Relaxed structures: ZrVRh6

In ZrVRh6, one V atom in 4 was replaced by Mo or W. All runs used one cell of 32 atoms, in which the atoms and the lattice relaxed.

ZrVRh6 (P4/mmm), relaxed in r2SCAN+SOC:
{"group": "P4/mmm", "cell": {"a": 3.85, "c": 7.723}, "sites": [["Rh", "1c", 0.5, 0.5, 0], ["Rh", "1d", 0.5, 0.5, 0.5], ["Rh", "4i", 0, 0.5, 0.2651], ["V", "1b", 0, 0, 0.5], ["Zr", "1a", 0, 0, 0]]}

ZrVRh6 (P4/mmm), relaxed in HSE06:
{"group": "P4/mmm", "cell": {"a": 3.83, "c": 7.68}, "sites": [["Rh", "1c", 0.5, 0.5, 0], ["Rh", "1d", 0.5, 0.5, 0.5], ["Rh", "4i", 0, 0.5, 0.2648], ["V", "1b", 0, 0, 0.5], ["Zr", "1a", 0, 0, 0]]}

ZrVRh6 (P4/mmm), relaxed in HISS:
{"group": "P4/mmm", "cell": {"a": 3.82, "c": 7.654}, "sites": [["Rh", "1c", 0.5, 0.5, 0], ["Rh", "1d", 0.5, 0.5, 0.5], ["Rh", "4i", 0, 0.5, 0.2647], ["V", "1b", 0, 0, 0.5], ["Zr", "1a", 0, 0, 0]]}

Mo substituting for V in ZrVRh6 (P4/mmm), 1 in 4, relaxed in r2SCAN:
{"group": "I4/mmm", "cell": {"a": 7.711, "c": 15.48}, "sites": [["Mo", "2a", 0, 0, 0], ["Rh", "8f", 0.25, 0.25, 0.25], ["Rh", "8h", 0.2495, 0.2495, 0.5], ["Rh", "16n", 0, 0.2497, 0.3825], ["Rh", "16n", 0, 0.2515, 0.1182], ["V", "2b", 0, 0, 0.5], ["V", "4c", 0, 0.5, 0], ["Zr", "4d", 0, 0.5, 0.25], ["Zr", "4e", 0, 0, 0.2502]]}

Mo substituting for V in ZrVRh6 (P4/mmm), 1 in 4, relaxed in PBEsol:
{"group": "I4/mmm", "cell": {"a": 7.667, "c": 15.394}, "sites": [["Mo", "2a", 0, 0, 0], ["Rh", "8f", 0.25, 0.25, 0.25], ["Rh", "8h", 0.2495, 0.2495, 0.5], ["Rh", "16n", 0, 0.2498, 0.3822], ["Rh", "16n", 0, 0.2515, 0.1184], ["V", "2b", 0, 0, 0.5], ["V", "4c", 0, 0.5, 0], ["Zr", "4d", 0, 0.5, 0.25], ["Zr", "4e", 0, 0, 0.2502]]}

Mo substituting for V in ZrVRh6 (P4/mmm), 1 in 4, relaxed in r2SCAN+SOC:
{"group": "I4/mmm", "cell": {"a": 7.712, "c": 15.48}, "sites": [["Mo", "2a", 0, 0, 0], ["Rh", "8f", 0.25, 0.25, 0.25], ["Rh", "8h", 0.2495, 0.2495, 0.5], ["Rh", "16n", 0, 0.2497, 0.3825], ["Rh", "16n", 0, 0.2515, 0.1182], ["V", "2b", 0, 0, 0.5], ["V", "4c", 0, 0.5, 0], ["Zr", "4d", 0, 0.5, 0.25], ["Zr", "4e", 0, 0, 0.2502]]}

Mo substituting for V in ZrVRh6 (P4/mmm), 1 in 4, relaxed in HSE06:
{"group": "I4/mmm", "cell": {"a": 7.67, "c": 15.395}, "sites": [["Mo", "2a", 0, 0, 0], ["Rh", "8f", 0.25, 0.25, 0.25], ["Rh", "8h", 0.2497, 0.2497, 0.5], ["Rh", "16n", 0, 0.2497, 0.3824], ["Rh", "16n", 0, 0.2514, 0.1183], ["V", "2b", 0, 0, 0.5], ["V", "4c", 0, 0.5, 0], ["Zr", "4d", 0, 0.5, 0.25], ["Zr", "4e", 0, 0, 0.2503]]}

W substituting for V in ZrVRh6 (P4/mmm), 1 in 4, relaxed in r2SCAN:
{"group": "I4/mmm", "cell": {"a": 7.712, "c": 15.483}, "sites": [["Rh", "8f", 0.25, 0.25, 0.25], ["Rh", "8h", 0.2496, 0.2496, 0.5], ["Rh", "16n", 0, 0.2498, 0.3826], ["Rh", "16n", 0, 0.2514, 0.1182], ["V", "2b", 0, 0, 0.5], ["V", "4c", 0, 0.5, 0], ["W", "2a", 0, 0, 0], ["Zr", "4d", 0, 0.5, 0.25], ["Zr", "4e", 0, 0, 0.2503]]}

W substituting for V in ZrVRh6 (P4/mmm), 1 in 4, relaxed in PBEsol:
{"group": "I4/mmm", "cell": {"a": 7.669, "c": 15.397}, "sites": [["Rh", "8f", 0.25, 0.25, 0.25], ["Rh", "8h", 0.2494, 0.2494, 0.5], ["Rh", "16n", 0, 0.2498, 0.3823], ["Rh", "16n", 0, 0.2515, 0.1185], ["V", "2b", 0, 0, 0.5], ["V", "4c", 0, 0.5, 0], ["W", "2a", 0, 0, 0], ["Zr", "4d", 0, 0.5, 0.25], ["Zr", "4e", 0, 0, 0.2503]]}

W substituting for V in ZrVRh6 (P4/mmm), 1 in 4, relaxed in r2SCAN+SOC:
{"group": "I4/mmm", "cell": {"a": 7.713, "c": 15.482}, "sites": [["Rh", "8f", 0.25, 0.25, 0.25], ["Rh", "8h", 0.2496, 0.2496, 0.5], ["Rh", "16n", 0, 0.2498, 0.3826], ["Rh", "16n", 0, 0.2514, 0.1182], ["V", "2b", 0, 0, 0.5], ["V", "4c", 0, 0.5, 0], ["W", "2a", 0, 0, 0], ["Zr", "4d", 0, 0.5, 0.25], ["Zr", "4e", 0, 0, 0.2503]]}

W substituting for V in ZrVRh6 (P4/mmm), 1 in 4, relaxed in HSE06:
{"group": "I4/mmm", "cell": {"a": 7.672, "c": 15.399}, "sites": [["Rh", "8f", 0.25, 0.25, 0.25], ["Rh", "8h", 0.2497, 0.2497, 0.5], ["Rh", "16n", 0, 0.2497, 0.3824], ["Rh", "16n", 0, 0.2514, 0.1184], ["V", "2b", 0, 0, 0.5], ["V", "4c", 0, 0.5, 0], ["W", "2a", 0, 0, 0], ["Zr", "4d", 0, 0.5, 0.25], ["Zr", "4e", 0, 0, 0.2504]]}

W substituting for V in ZrVRh6 (P4/mmm), 1 in 4, relaxed in HISS:
{"group": "I4/mmm", "cell": {"a": 7.653, "c": 15.345}, "sites": [["Rh", "8f", 0.25, 0.25, 0.25], ["Rh", "8h", 0.2498, 0.2498, 0.5], ["Rh", "16n", 0, 0.2498, 0.3824], ["Rh", "16n", 0, 0.2513, 0.1184], ["V", "2b", 0, 0, 0.5], ["V", "4c", 0, 0.5, 0], ["W", "2a", 0, 0, 0], ["Zr", "4d", 0, 0.5, 0.25], ["Zr", "4e", 0, 0, 0.2505]]}
